Relaxed structures: W2MoReSe8

A uniaxial stress strained W2MoReSe8 along [100]. Positive strain is tensile. Indices refer to the conventional cell of the ordered crystal (Pm). The atoms and the rest of the lattice relaxed, so that the only stress is the imposed one.

W2MoReSe8 (Pm), -2.4% uniaxial strain along [100], relaxed in PBE+D3(BJ) (VASP):
{"group": "Pm", "cell": {"a": 5.772, "b": 3.274, "c": 12.775, "beta": 94.94}, "sites": [["Mo", "1a", 0.6926, 0, 0.4952], ["Re", "1b", 0.3056, 0.5, 0.5049], ["Se", "1a", 0.0575, 0, 0.389], ["Se", "1a", 0.448, 0, 0.6461], ["Se", "1a", 0.5995, 0, 0.1119], ["Se", "1a", 0.8887, 0, 0.8504], ["Se", "1b", 0.1097, 0.5, 0.1493], ["Se", "1b", 0.3993, 0.5, 0.8879], ["Se", "1b", 0.5509, 0.5, 0.3539], ["Se", "1b", 0.9495, 0.5, 0.612], ["W", "1a", 0.1928, 0, 0.0072], ["W", "1b", 0.806, 0.5, 0.9925]]}

W2MoReSe8 (Pm), -1.2% uniaxial strain along [100], relaxed in PBE+D3(BJ) (VASP):
{"group": "Pm", "cell": {"a": 5.843, "b": 3.262, "c": 12.744, "beta": 95.44}, "sites": [["Mo", "1a", 0.6925, 0, 0.4954], ["Re", "1b", 0.3053, 0.5, 0.5046], ["Se", "1a", 0.054, 0, 0.3894], ["Se", "1a", 0.4512, 0, 0.646], ["Se", "1a", 0.6, 0, 0.1115], ["Se", "1a", 0.8874, 0, 0.8502], ["Se", "1b", 0.1112, 0.5, 0.1495], ["Se", "1b", 0.3991, 0.5, 0.8884], ["Se", "1b", 0.5471, 0.5, 0.3539], ["Se", "1b", 0.953, 0.5, 0.6115], ["W", "1a", 0.1925, 0, 0.0071], ["W", "1b", 0.8066, 0.5, 0.9926]]}

W2MoReSe8 (Pm), +1.2% uniaxial strain along [100], relaxed in PBE+D3(BJ) (VASP):
{"group": "Pm", "cell": {"a": 5.985, "b": 3.241, "c": 12.677, "beta": 96.18}, "sites": [["Mo", "1a", 0.6922, 0, 0.4957], ["Re", "1b", 0.305, 0.5, 0.5042], ["Se", "1a", 0.049, 0, 0.3901], ["Se", "1a", 0.456, 0, 0.6459], ["Se", "1a", 0.6, 0, 0.1108], ["Se", "1a", 0.8854, 0, 0.8499], ["Se", "1b", 0.1136, 0.5, 0.1499], ["Se", "1b", 0.3995, 0.5, 0.8891], ["Se", "1b", 0.5414, 0.5, 0.3539], ["Se", "1b", 0.9585, 0.5, 0.6107], ["W", "1a", 0.1918, 0, 0.0066], ["W", "1b", 0.8077, 0.5, 0.9932]]}

W2MoReSe8 (Pm), +2.4% uniaxial strain along [100], relaxed in PBE+D3(BJ) (VASP):
{"group": "Pm", "cell": {"a": 6.056, "b": 3.231, "c": 12.641, "beta": 96.42}, "sites": [["Mo", "1a", 0.6918, 0, 0.4959], ["Re", "1b", 0.3048, 0.5, 0.504], ["Se", "1a", 0.0473, 0, 0.3904], ["Se", "1a", 0.4577, 0, 0.6459], ["Se", "1a", 0.5997, 0, 0.1105], ["Se", "1a", 0.885, 0, 0.8498], ["Se", "1b", 0.1143, 0.5, 0.15], ["Se", "1b", 0.4, 0.5, 0.8894], ["Se", "1b", 0.5392, 0.5, 0.3539], ["Se", "1b", 0.9604, 0.5, 0.6103], ["W", "1a", 0.1915, 0, 0.0063], ["W", "1b", 0.8083, 0.5, 0.9935]]}

W2MoReSe8 (Pm), +2.4% uniaxial strain along [100], other dimensions held, relaxed in PBE+D3(BJ) (VASP):
{"group": "Pm", "cell": {"a": 6.056, "b": 3.251, "c": 12.715, "beta": 95.97}, "sites": [["Mo", "1a", 0.6917, 0, 0.4957], ["Re", "1b", 0.305, 0.5, 0.5043], ["Se", "1a", 0.0501, 0, 0.3914], ["Se", "1a", 0.4553, 0, 0.6449], ["Se", "1a", 0.5984, 0, 0.1095], ["Se", "1a", 0.8865, 0, 0.8509], ["Se", "1b", 0.1128, 0.5, 0.1489], ["Se", "1b", 0.4013, 0.5, 0.8904], ["Se", "1b", 0.5416, 0.5, 0.355], ["Se", "1b", 0.9577, 0.5, 0.6094], ["W", "1a", 0.1911, 0, 0.0063], ["W", "1b", 0.8086, 0.5, 0.9935]]}
